Computed properties of Ag2ReTcO8 (I-4)

This crystal was modelled from AgTcO4 (I41/a) by replacing 50% of the Tc by Re in an ordered pattern.

Method
PBE: plane-wave DFT, gave the structure
HSEsol: hybrid DFT, at the PBE geometry
MACE-MPA-0: machine-learned potential, relaxed for itself
r2SCAN: meta-GGA DFT, relaxed for itself

Computing times, on virtual CPUs of a shared Intel Xeon (Granite Rapids) server
Method | k-points | One run
PBE | 5×5×5 | 78 s on 1 CPU
r2SCAN | 5×5×5 | 51 s on 1 CPU
HSEsol | 3×3×3 | 2.4 min on 2 CPUs
MACE-MPA-0 | n/a | under 1 s on 1 CPU
One run is the wall time to compute the 12-atom cell from scratch, at fixed geometry with those k-points, plus any analysis of its bands, orbitals and charges, which differs between methods.

Spin-orbit coupling is left out of the properties listed below, though the crystal holds Re. In PBE, the conduction edge lies off the points of symmetry and was only roughly located, which at times puts the electron mass 10% or more off.

Structure
data_Ag2ReTcO8
_symmetry_space_group_name_H-M 'I-4'
_symmetry_Int_Tables_number 82
_cell_length_a 5.54
_cell_length_b 5.54
_cell_length_c 11.601
_cell_angle_alpha 90
_cell_angle_beta 90
_cell_angle_gamma 90
loop_
_atom_site_label
_atom_site_fract_x
_atom_site_fract_y
_atom_site_fract_z
O1 0.2703 0.3783 0.0856
O2 0.3778 0.2266 0.3352
Re1 0 0 0.5
Tc1 0.5 0 0.25
Ag1 0 0 0
Ag2 0 0.5 0.25

Tc has 4 O at 1.74 Å; Re has 4 O at 1.75 Å; Ag has 8 O at 2.52 to 2.77 Å.

Stability
At 0 K, PBE finds no imaginary vibration at the zone centre.

Properties
Property | PBE | HSEsol | MACE-MPA-0 | r2SCAN
Band gap (eV) | 2.08 | 3.39 | n/a | 2.00
Formation energy (eV/atom) | −1.206 | n/a | −1.325 | −1.321
Volume per atom (Å³) | 14.84 | n/a | 15.28 | 13.71
Bulk modulus (GPa) | 29 | n/a | 28 | 49
Harmonic-mean electron mass (m_e) | 1.225 | n/a | n/a | 1.264
Shear modulus (GPa) | 4 | n/a | 8 | 13

In PBE the gap is nearly direct; the valence edge is mainly Ag d and O p; the conduction edge is mainly Tc d and O p.